Relaxed structures: HfPt2S6

Sheets with different numbers of (0001) layers were taken from layered HfPt2S6, stacked as in the bulk. Each sheet stands free in vacuum, and its atoms and in-plane lattice relaxed.

HfPt2S6 (R-3), relaxed in rVV10 (our DFT code):
{"group": "R-3", "cell": {"a": 6.175, "c": 17.019}, "sites": [["Hf", "3a", 0, 0, 0], ["Pt", "6c", 0, 0, 0.3342], ["S", "18f", 0.0025, 0.3515, 0.9178]]}

HfPt2S6 (R-3), relaxed in vdW-DF3-opt1 (Quantum ESPRESSO):
{"group": "R-3", "cell": {"a": 6.054, "c": 16.946}, "sites": [["Hf", "3a", 0, 0, 0], ["Pt", "6c", 0, 0, 0.3343], ["S", "18f", 0.0028, 0.6493, 0.9177]]}

HfPt2S6 (R-3), relaxed in r2SCAN+D3(BJ)-ATM (our DFT code):
{"group": "R-3", "cell": {"a": 6.066, "c": 17.529}, "sites": [["Hf", "3a", 0, 0, 0], ["Pt", "6c", 0, 0, 0.3339], ["S", "18f", 0.0018, 0.3535, 0.9212]]}

A sheet of HfPt2S6 (R-3), 1 layer, relaxed in HSE06+D3 (VASP):
9
Lattice="6.0204 0 0 -3.0102 5.2139 0 0 0 15.7976" pbc="T T F"
S 2.129 0 6.519
S -1.064 1.844 6.519
S 1.946 3.37 6.519
Hf 0 0 7.899
Pt 3.01 1.738 7.899
Pt 0 3.476 7.899
S 3.892 0 9.278
S 1.064 1.844 9.278
S -1.946 3.37 9.278

A sheet of HfPt2S6 (R-3), 1 layer, relaxed in rVV10 (our DFT code):
9
Lattice="6.1416 0 0 -3.0708 5.3187 0 0 0 15.7976" pbc="T T F"
S 2.159 0 6.489
S -1.079 1.869 6.489
S 1.991 3.449 6.489
Hf 0 0 7.899
Pt 3.071 1.773 7.899
Pt 0 3.546 7.899
S 3.983 0 9.309
S 1.079 1.869 9.309
S -1.991 3.449 9.309

A sheet of HfPt2S6 (R-3), 1 layer, relaxed in r2SCAN+D3(BJ) (our DFT code):
9
Lattice="6.049 0 0 -3.0245 5.2386 0 0 0 15.7976" pbc="T T F"
S 2.137 0 6.51
S -1.068 1.85 6.51
S 1.956 3.388 6.51
Hf 0 0 7.899
Pt 3.024 1.746 7.899
Pt 0 3.492 7.899
S 3.912 0 9.287
S 1.068 1.85 9.287
S -1.956 3.388 9.287

A sheet of HfPt2S6 (R-3), 1 layer, relaxed in vdW-DF3-opt1 (Quantum ESPRESSO):
9
Lattice="6.0191 0 0 -3.0096 5.2127 0 0 0 15.7976" pbc="T T F"
S 2.127 0 6.494
S -1.063 1.842 6.494
S 1.946 3.371 6.494
Hf 0 0 7.899
Pt 3.01 1.738 7.899
Pt 0 3.475 7.899
S 3.892 0 9.304
S 1.063 1.842 9.304
S -1.946 3.371 9.304

A sheet of HfPt2S6 (R-3), 1 layer, relaxed in r2SCAN+D3(BJ)-ATM (our DFT code):
9
Lattice="6.0512 0 0 -3.0256 5.2405 0 0 0 15.7976" pbc="T T F"
S 2.137 0 6.512
S -1.069 1.851 6.512
S 1.957 3.39 6.512
Hf 0 0 7.899
Pt 3.026 1.747 7.899
Pt 0 3.494 7.899
S 3.914 0 9.286
S 1.069 1.851 9.286
S -1.957 3.39 9.286

A sheet of HfPt2S6 (R-3), 2 layers, relaxed in HSE06+D3 (VASP):
18
Lattice="6.0244 0 0 -3.0122 5.2173 0 0 0 21.4703" pbc="T T F"
S -1.065 1.849 6.391
S 1.943 3.371 6.391
S -0.878 5.215 6.391
Hf 0 0 7.761
Pt 3.012 1.739 7.768
Pt 0 3.478 7.775
S 3.9 0.004 9.143
S 1.065 1.837 9.143
S 4.071 3.376 9.143
S -0.888 1.735 12.327
S 1.954 3.58 12.327
S -1.065 5.119 12.327
Pt 0 0 13.702
Hf 3.012 1.739 13.709
Pt 0 3.478 13.696
S 0.878 1.742 15.08
S -1.943 3.586 15.08
S 1.065 5.107 15.08

A sheet of HfPt2S6 (R-3), 2 layers, relaxed in rVV10 (our DFT code):
18
Lattice="6.1568 0 0 -3.0784 5.332 0 0 0 21.4703" pbc="T T F"
S -1.082 1.884 6.476
S 1.988 3.453 6.476
S -0.906 5.327 6.476
Hf 0 0 7.856
Pt 3.078 1.777 7.883
Pt 0 3.555 7.896
S 4.008 0.008 9.285
S 1.081 1.857 9.285
S 4.146 3.467 9.285
S -0.93 1.77 12.185
S 2.011 3.642 12.185
S -1.081 5.253 12.185
Pt 0 0 13.588
Hf 3.078 1.777 13.615
Pt 0 3.555 13.574
S 0.906 1.783 14.995
S -1.988 3.656 14.995
S 1.082 5.225 14.995

A sheet of HfPt2S6 (R-3), 2 layers, relaxed in r2SCAN+D3(BJ) (our DFT code):
18
Lattice="6.054 0 0 -3.027 5.2429 0 0 0 21.4703" pbc="T T F"
S -1.068 1.858 6.452
S 1.952 3.389 6.452
S -0.884 5.239 6.452
Hf 0 0 7.827
Pt 3.027 1.748 7.838
Pt 0 3.495 7.848
S 3.925 0.006 9.223
S 1.07 1.841 9.223
S 4.086 3.396 9.223
S -0.898 1.741 12.247
S 1.968 3.595 12.247
S -1.07 5.15 12.247
Pt 0 0 13.633
Hf 3.027 1.748 13.643
Pt 0 3.495 13.622
S 0.884 1.752 15.018
S -1.952 3.601 15.018
S 1.068 5.133 15.018

A sheet of HfPt2S6 (R-3), 2 layers, relaxed in vdW-DF3-opt1 (Quantum ESPRESSO):
18
Lattice="6.0345 0 0 -3.0172 5.226 0 0 0 21.4703" pbc="T T F"
S -1.066 1.857 6.487
S 1.941 3.374 6.487
S -0.876 5.22 6.487
Hf 0 0 7.862
Pt 3.017 1.742 7.888
Pt 0 3.484 7.903
S 3.919 0.008 9.288
S 1.065 1.828 9.288
S 4.068 3.39 9.288
S -0.902 1.734 12.182
S 1.967 3.578 12.182
S -1.065 5.14 12.182
Pt 0 0 13.582
Hf 3.017 1.742 13.608
Pt 0 3.484 13.567
S 0.876 1.748 14.984
S -1.941 3.594 14.984
S 1.066 5.111 14.984

A sheet of HfPt2S6 (R-3), 2 layers, relaxed in r2SCAN+D3(BJ)-ATM (our DFT code):
18
Lattice="6.0581 0 0 -3.029 5.2464 0 0 0 21.4703" pbc="T T F"
S -1.068 1.858 6.416
S 1.954 3.392 6.416
S -0.886 5.243 6.416
Hf 0 0 7.792
Pt 3.029 1.749 7.8
Pt 0 3.498 7.809
S 3.926 0.006 9.185
S 1.071 1.844 9.185
S 4.091 3.397 9.185
S -0.896 1.743 12.285
S 1.968 3.598 12.285
S -1.071 5.151 12.285
Pt 0 0 13.671
Hf 3.029 1.749 13.678
Pt 0 3.498 13.661
S 0.886 1.752 15.054
S -1.954 3.603 15.054
S 1.068 5.137 15.054

A sheet of HfPt2S6 (R-3), 3 layers, relaxed in HSE06+D3 (VASP):
27
Lattice="6.025 0 0 -3.0125 5.2178 0 0 0 27.143" pbc="T T F"
S -1.065 1.849 6.257
S 1.943 3.371 6.257
S -0.879 5.215 6.257
Hf 0 0 7.628
Pt 3.012 1.739 7.634
Pt 0 3.479 7.641
S 3.901 0.004 9.009
S 1.065 1.838 9.009
S 4.071 3.376 9.009
S -0.885 1.733 12.197
S 1.954 3.585 12.197
S -1.07 5.118 12.197
Pt 0 0 13.578
Hf 3.012 1.739 13.572
Pt 0 3.479 13.565
S 0.885 1.746 14.946
S -1.943 3.579 14.946
S 1.058 5.111 14.946
S 1.954 0.102 18.134
S 4.959 1.641 18.134
S 2.124 3.475 18.134
Pt 0 0 19.502
Pt 3.012 1.739 19.509
Hf 0 3.479 19.515
S 4.082 0.107 20.886
S 1.065 1.629 20.886
S 3.891 3.481 20.886

A sheet of HfPt2S6 (R-3), 3 layers, relaxed in rVV10 (our DFT code):
27
Lattice="6.1638 0 0 -3.0819 5.338 0 0 0 27.143" pbc="T T F"
S -1.082 1.886 6.491
S 1.99 3.458 6.491
S -0.908 5.333 6.491
Hf 0 0 7.868
Pt 3.082 1.779 7.896
Pt 0 3.559 7.91
S 4.013 0.008 9.296
S 1.082 1.859 9.296
S 4.15 3.472 9.296
S -0.923 1.766 12.17
S 2.014 3.655 12.17
S -1.091 5.255 12.17
Pt 0 0 13.586
Hf 3.082 1.779 13.572
Pt 0 3.559 13.557
S 0.923 1.793 14.973
S -1.991 3.642 14.973
S 1.068 5.241 14.973
S 2.013 0.087 17.847
S 5.082 1.7 17.847
S 2.151 3.551 17.847
Pt 0 0 19.233
Pt 3.082 1.779 19.247
Hf 0 3.559 19.275
S 4.174 0.101 20.652
S 1.082 1.673 20.652
S 3.99 3.564 20.652

A sheet of HfPt2S6 (R-3), 3 layers, relaxed in r2SCAN+D3(BJ) (our DFT code):
27
Lattice="6.0579 0 0 -3.029 5.2463 0 0 0 27.143" pbc="T T F"
S -1.069 1.86 6.43
S 1.953 3.391 6.43
S -0.884 5.242 6.43
Hf 0 0 7.801
Pt 3.029 1.749 7.814
Pt 0 3.498 7.826
S 3.928 0.007 9.197
S 1.071 1.841 9.197
S 4.088 3.398 9.197
S -0.894 1.737 12.189
S 1.972 3.604 12.189
S -1.078 5.152 12.189
Pt 0 0 13.583
Hf 3.029 1.749 13.572
Pt 0 3.498 13.56
S 0.894 1.761 14.954
S -1.951 3.592 14.954
S 1.057 5.14 14.954
S 1.97 0.099 17.946
S 4.987 1.656 17.946
S 2.13 3.49 17.946
Pt 0 0 19.317
Pt 3.029 1.749 19.329
Hf 0 3.498 19.342
S 4.105 0.107 20.713
S 1.069 1.638 20.713
S 3.913 3.502 20.713

A sheet of HfPt2S6 (R-3), 3 layers, relaxed in vdW-DF3-opt1 (Quantum ESPRESSO):
27
Lattice="6.0394 0 0 -3.0197 5.2302 0 0 0 27.143" pbc="T T F"
S -1.066 1.858 6.479
S 1.943 3.378 6.479
S -0.877 5.225 6.479
Hf 0 0 7.854
Pt 3.02 1.743 7.878
Pt 0 3.487 7.893
S 3.922 0.008 9.277
S 1.066 1.83 9.277
S 4.072 3.392 9.277
S -0.893 1.729 12.172
S 1.969 3.592 12.172
S -1.075 5.139 12.172
Pt 0 0 13.587
Hf 3.02 1.743 13.572
Pt 0 3.487 13.556
S 0.893 1.757 14.971
S -1.944 3.578 14.971
S 1.051 5.125 14.971
S 1.968 0.095 17.866
S 4.974 1.657 17.866
S 2.118 3.479 17.866
Pt 0 0 19.25
Pt 3.02 1.743 19.265
Hf 0 3.487 19.289
S 4.096 0.109 20.664
S 1.066 1.628 20.664
S 3.897 3.493 20.664

A sheet of HfPt2S6 (R-3), 3 layers, relaxed in r2SCAN+D3(BJ)-ATM (our DFT code):
27
Lattice="6.0596 0 0 -3.0298 5.2477 0 0 0 27.143" pbc="T T F"
S -1.069 1.858 6.313
S 1.955 3.393 6.313
S -0.886 5.244 6.313
Hf 0 0 7.69
Pt 3.03 1.749 7.697
Pt 0 3.498 7.706
S 3.926 0.005 9.082
S 1.071 1.845 9.082
S 4.092 3.397 9.082
S -0.893 1.74 12.188
S 1.969 3.604 12.188
S -1.076 5.151 12.188
Pt 0 0 13.581
Hf 3.03 1.749 13.572
Pt 0 3.498 13.562
S 0.893 1.758 14.955
S -1.954 3.595 14.955
S 1.06 5.142 14.955
S 1.968 0.101 18.061
S 4.988 1.654 18.061
S 2.133 3.493 18.061
Pt 0 0 19.437
Pt 3.03 1.749 19.446
Hf 0 3.498 19.453
S 4.105 0.105 20.83
S 1.069 1.64 20.83
S 3.916 3.502 20.83
